Computed properties of Cu2GePbP4 (I-4)

Cu2GePbP4 was modelled from Zn2GeSiP4 (I-4) by replacing Si by Pb, then replacing Zn by Cu.

How was it computed?
We optimised the atoms and lattice with plane-wave r2SCAN in VASP, keeping the symmetry.

Computing times, on virtual CPUs of a shared AMD EPYC server
Method | k-points | One run
r2SCAN (VASP) | 10×10×10 | not given
r2SCAN (GPAW) | 10×10×10 | 14 min on 8 CPUs
HSE06 (VASP) | 5×5×5 | not given
One run is the wall time to compute the 8-atom cell from scratch, at fixed geometry with those k-points, plus any analysis of its bands, orbitals and charges, which differs between methods.

The formation energy's elemental references include orthorhombic P. The density of states is a broadened average over interpolated bands, and can be 20% or more from the value at the Fermi level itself.

What does the calculation predict?
Formation energy (eV/atom): r2SCAN gives 0.017
Volume per atom (Å³): r2SCAN gives 20.30
Density of states at E_F (states/eV per atom): r2SCAN gives 0.48

It has no band gap in r2SCAN, and the states at the Fermi level are mainly P p and Cu d. The machine-learned potential SevenNet-0 has no result, as it relaxes the crystal to another structure.

Where are the atoms?
The crystal is tetragonal (I-4). Its primitive cell in POSCAR format:
Cu2GePbP4
1.0
-2.7152 2.7152 5.5061
2.7152 -2.7152 5.5061
2.7152 2.7152 -5.5061
Pb P Cu Ge
1 4 2 1
Direct
0.75 0.25 0.5
0.3267 0.8397 0.9386
0.1603 0.0989 0.487
0.9011 0.3881 0.0614
0.6119 0.6733 0.513
0 0 0
0.25 0.75 0.5
0.5 0.5 0